Computed properties of MnFe2Co2Ni7 (P2/m)

This crystal was modelled from Mn3Co2Ni7 (P2/m; itself made from MnNi3 by substitution) by replacing 66.7% of the Mn by Fe in an ordered pattern.

How was it computed?
Our DFT code relaxed the cell in r2SCAN, with our DFT code's soft PAW datasets, plane waves to 500 eV, Gaussian smearing of 0.1 eV. A copy was also relaxed with PBEsol (our DFT code) and the machine-learned potential MACE-MPA-0.

Computing times, on virtual CPUs of a shared Intel Xeon (Granite Rapids) server
Method | k-points | One run
r2SCAN (our DFT code) | 7×9×4 | 2.4 min on 16 CPUs
r2SCAN (VASP) | 7×9×4 | not given
PBEsol (our DFT code) | 7×9×4 | 88 s on 8 CPUs
MACE-MPA-0 | n/a | under 1 s on 1 CPU
One run is the wall time to compute the 12-atom cell from scratch, at fixed geometry with those k-points, plus any analysis of its bands, orbitals and charges, which differs between methods.

r2SCAN tends to overstate a metal's moments. The formation energy's elemental references include antiferromagnetic fcc Mn. The spins were started parallel, and another order may lie lower.

Where are the atoms?
The crystal is monoclinic (P2/m). Its primitive cell in POSCAR format:
MnFe2Co2Ni7
1.0
4.9993 0 -0.0034
0 3.5186 0
-2.3492 0 7.4906
Fe Mn Co Ni
2 1 2 7
Direct
0.668 0 0.8294
0.332 0 0.1706
0 0 0.5
0.8296 0.5 0.6692
0.1704 0.5 0.3308
0.3361 0.5 0.6695
0.5 0 0.5
0.6639 0.5 0.3305
0.8275 0 0.1618
0 0.5 0
0.1725 0 0.8382
0.5 0.5 0

What does the calculation predict?
Property | Method and value
Formation energy (eV/atom) | r2SCAN gives −0.131, PBEsol gives −0.057, MACE-MPA-0 gives −0.068
Spin moment per atom (μB) | r2SCAN gives 1.46, PBEsol gives 1.29
Volume per atom (Å³) | r2SCAN gives 10.98, PBEsol gives 10.63, MACE-MPA-0 gives 11.26
Bulk modulus (GPa) | MACE-MPA-0 gives 193

It has no band gap in r2SCAN, and the states at the Fermi level are mainly Ni d and Co d.

What is known of its stability?
At 0 K, MACE-MPA-0 finds no imaginary vibration in a supercell of 48 atoms.